HgBe4SSe4 (Imm2)

This crystal was modelled from CdZn4SSe4 (Imm2; itself made from CdZn4Se5 by substitution) by replacing Zn by Be, then replacing Cd by Hg.

How was it computed?
Structure relaxed by PBEsol in a DFT program. Also run on that structure: the hybrid r2SCANh. Relaxed separately: r2SCAN+SOC.

Computing times, on virtual CPUs of a shared Intel Xeon (Granite Rapids) server
Method | k-points | One run
PBEsol | 6×6×6 | 1.7 min on 1 CPU
r2SCAN+SOC | 6×6×6 | 92 s on 12 CPUs
r2SCANh | 4×4×4 | 6.2 min on 2 CPUs
One run is the wall time to compute the 10-atom cell from scratch, at fixed geometry with those k-points, plus any analysis of its bands, orbitals and charges, which differs between methods.

The formation energy's elemental references include the S8 molecule.

Where are the atoms?
The crystal is orthorhombic (Imm2). Its primitive cell in extended XYZ format, in Å:
10
Lattice="0 -3.6961 0 -3.6687 0 0 1.8344 -1.8481 -13.4942" pbc="T T T"
S -1.834 -3.696 -1.831
Be 0 -3.696 -2.914
Be -1.834 -1.848 -5.454
Be 0 -3.696 -7.985
Be -1.834 -1.848 -10.527
Se -1.834 -3.696 -6.716
Se 0 -1.848 -9.248
Se -1.834 -3.696 -11.746
Se 0 -1.848 -4.187
Hg -1.834 -1.848 -0.115

Hg has 2 S at 2.52 and 2 Se at 2.62 Å.

What does the calculation predict?
Band gap (eV): PBEsol gives 1.62, r2SCANh gives 2.65, r2SCAN+SOC gives 2.02
Formation energy (eV/atom): PBEsol gives −0.675
Volume per atom (Å³): PBEsol gives 18.30, r2SCAN+SOC gives 18.64
Bulk modulus (GPa): PBEsol gives 75
Shear modulus (GPa): PBEsol gives 41
Debye temperature from elasticity (K): PBEsol gives 351

In PBEsol the gap is direct; the valence edge is mainly Se p.

What is known of its stability?
At 0 K, PBEsol finds no imaginary vibration at the zone centre.